ScTa2In4 (I4/mmm)

ScTa2In4 was derived from ScV2Ga4 (I4/mmm) by replacing V by Ta, then replacing Ga by In.

r2SCAN: meta-GGA DFT (our DFT code), gave the structure
HSE06: hybrid DFT (our DFT code), relaxed for itself
PBEsol: plane-wave DFT (our DFT code), relaxed for itself
HISS+SOC: hybrid DFT (our DFT code), at the r2SCAN geometry

Computing times, on virtual CPUs of a shared AMD EPYC server
Method | k-points | One run
r2SCAN (our DFT code) | 9×9×9 | 61 s on 1 CPU
r2SCAN (VASP) | 9×9×9 | not given
PBEsol (our DFT code) | 9×9×9 | 39 s on 1 CPU
MS-PBEl (VASP) | 9×9×9 | not given
r2SCAN+D3(BJ)-ATM (our DFT code) | 9×9×9 | 46 s on 1 CPU
HISS+SOC (our DFT code) | 7×7×7 | 3.2 min on 16 CPUs
HSE06 (our DFT code) | 7×7×7 | 26 s on 8 CPUs
One run is the wall time to compute the 7-atom cell from scratch, at fixed geometry with those k-points, plus any analysis of its bands, orbitals and charges, which differs between methods.

HSE06 tends to make a metal's bands too wide and its moments too large, so a GGA is often nearer to measurement. HISS+SOC tends to make a metal's bands too wide and its moments too large, so a GGA is often nearer to measurement. HISS is a doubly range-separated hybrid on PBE, with exact exchange only at middle range. The density of states is a broadened average over interpolated bands, and can be 20% or more from the value at the Fermi level itself.

Property | r2SCAN | HSE06 | PBEsol | HISS+SOC
Formation energy (eV/atom) | −0.087 | −0.085 | −0.047 | n/a
Volume per atom (Å³) | 21.10 | 21.08 | 20.66 | n/a
Density of states at E_F (states/eV per atom) | 0.43 | 0.34 | 0.49 | 0.31
Highest phonon at Γ (cm⁻¹) | n/a | 208 | 208 | n/a

It has no band gap in r2SCAN, and the states at the Fermi level are mainly Ta d and Sc d. It has none in HISS+SOC or HSE06 either.

At 0 K, PBEsol finds no imaginary vibration at the zone centre.

data_ScTa2In4
_symmetry_space_group_name_H-M 'I4/mmm'
_symmetry_Int_Tables_number 139
_cell_length_a 7.179
_cell_length_b 7.179
_cell_length_c 5.732
_cell_angle_alpha 90
_cell_angle_beta 90
_cell_angle_gamma 90
loop_
_atom_site_label
_atom_site_fract_x
_atom_site_fract_y
_atom_site_fract_z
Sc1 0 0 0
Ta1 0 0.5 0.25
In1 0.2956 0.2956 0